Relaxed structures: In2Ga2AlAs5

One point defect at a time was put into In2Ga2AlAs5: Ga vacancy (site 2 of 2); In-on-As antisite (site 2 of 5). The perfect cell has 30 atoms. Its lattice was held, and the atoms relaxed.

In2Ga2AlAs5 (Cm), relaxed in PBEsol (VASP):
{"group": "Cm", "cell": {"a": 7.151, "b": 4.128, "c": 17.047, "beta": 98.04}, "sites": [["Al", "2a", 0.4986, 0.5, 0.9959], ["As", "2a", 0.0534, 0.5, 0.66], ["As", "2a", 0.1485, 0, 0.4454], ["As", "2a", 0.2519, 0.5, 0.2554], ["As", "2a", 0.3468, 0, 0.0405], ["As", "2a", 0.4499, 0.5, 0.8501], ["Ga", "2a", 0.1015, 0.5, 0.8047], ["Ga", "2a", 0.3002, 0.5, 0.4003], ["In", "2a", 0.2004, 0, 0.6012], ["In", "2a", 0.3989, 0, 0.1965]]}

A neutral Ga vacancy (site 2 of 2) in In2Ga2AlAs5 (Cm), 30-atom cell, relaxed in PBEsol (VASP):
29
Lattice="0 7.1506 0 -6.1926 3.5753 0 -2.0642 1.1918 16.8794" pbc="T T T"
As -4.127 2.411 0.761
As -6.172 5.947 0.763
As -2.087 5.944 0.761
In -4.13 2.619 3.458
In -5.987 5.84 3.46
In -2.269 5.843 3.458
As -2.065 1.193 4.277
As -6.194 8.343 4.277
As -4.127 4.766 5.157
Ga -2.066 1.194 6.735
Ga -6.195 8.343 6.735
As -6.089 3.638 7.323
As -2.168 3.636 7.327
As -4.131 7.03 7.323
In -6.174 3.589 9.974
In -2.077 3.583 9.977
In -4.131 7.127 9.974
As -6.196 5.961 11.069
As -2.055 5.962 11.051
As -4.126 9.525 11.051
Ga -6.198 5.962 13.548
Ga -2.058 5.963 13.524
Ga -4.129 9.527 13.524
As -4.119 4.762 14.335
As -2.073 8.337 14.35
As -6.192 8.353 14.35
Al -4.124 4.765 16.846
Al -6.194 8.348 16.854
Al -2.069 8.341 16.854

A neutral In-on-As antisite (site 2 of 5) in In2Ga2AlAs5 (Cm), 30-atom cell, relaxed in PBEsol (VASP):
30
Lattice="0 7.1506 0 -6.1926 3.5753 0 -2.0642 1.1918 16.8794" pbc="T T T"
As -2.043 5.947 0.692
As -6.194 5.984 0.708
As -4.151 9.523 0.708
In -2.047 5.949 3.299
In -6.187 5.965 3.32
In -4.131 9.526 3.32
As -4.115 4.767 4.262
As -6.191 8.341 4.293
As -2.057 8.331 4.262
Ga -4.115 4.776 6.686
Ga -2.065 8.327 6.686
Ga -6.209 8.352 6.714
As -6.177 3.591 7.426
As -2.07 3.554 7.426
As -4.143 7.159 7.424
In -6.2 3.6 10.027
In -2.089 3.569 10.027
In -4.116 7.144 10.023
As -6.197 5.978 11.119
As -4.147 9.528 11.119
In -2.051 5.951 11.364
Ga -6.194 5.961 13.603
Ga -4.131 9.535 13.603
Ga -2.06 5.956 13.858
As -2.066 1.232 14.424
As -4.164 4.748 14.424
As -6.155 8.321 14.433
Al -2.063 1.225 16.865
Al -4.157 4.749 16.865
Al -6.169 8.329 16.87
